Tetragonal Sr5MgIn4 from first principles

The starting structure is a calculated one from the Alexandria database (agm003649122).

r2SCAN: meta-GGA DFT (our DFT code), gave the structure
PBEsol: plane-wave DFT (our DFT code), relaxed for itself
PET-OMat-S: machine-learned potential, relaxed for itself

Computing times, on virtual CPUs of a shared AMD EPYC server
Method | k-points | One run
r2SCAN (our DFT code) | 8×8×2 | 86 s on 1 CPU
r2SCAN (VASP) | 8×8×2 | not given
PBEsol (our DFT code) | 8×8×2 | 42 s on 1 CPU
SCAN+rVV10 (VASP) | 8×8×2 | not given
r2SCAN+D4 (our DFT code) | 8×8×2 | 38 s on 1 CPU
HSE06 (our DFT code) | 8×8×2 | 79 s on 8 CPUs
HSE12s (our DFT code) | 8×8×2 | 44 s on 8 CPUs
PET-OMat-S | n/a | under 1 s on 1 CPU
One run is the wall time to compute the 10-atom cell from scratch, at fixed geometry with those k-points, plus any analysis of its bands, orbitals and charges, which differs between methods.

The density of states is a broadened average over interpolated bands, and can be 20% or more from the value at the Fermi level itself.

data_Sr5MgIn4
_symmetry_space_group_name_H-M 'P4/mmm'
_symmetry_Int_Tables_number 123
_cell_length_a 4.112
_cell_length_b 4.112
_cell_length_c 20.129
_cell_angle_alpha 90
_cell_angle_beta 90
_cell_angle_gamma 90
loop_
_atom_site_label
_atom_site_fract_x
_atom_site_fract_y
_atom_site_fract_z
Mg1 0.5 0.5 0.5
Sr1 0 0 0
Sr2 0 0 0.1967
Sr3 0 0 0.3917
In1 0.5 0.5 0.0993
In2 0.5 0.5 0.2945

At 0 K, PBEsol finds no imaginary vibration at the zone centre, though PET-OMat-S finds a vibration that is very soft or unstable.

Property | r2SCAN | PBEsol | PET-OMat-S
Formation energy (eV/atom) | −0.447 | −0.382 | −0.367
Volume per atom (Å³) | 34.04 | 32.60 | 34.40
Bulk modulus (GPa) | n/a | 29 | 27
Density of states at E_F (states/eV per atom) | 0.52 | 0.58 | n/a
Shear modulus (GPa) | n/a | 16 | 19
Highest phonon at Γ (cm⁻¹) | n/a | 160 | 156

It has no band gap in r2SCAN. It has none in HSE06 or HSE12s either.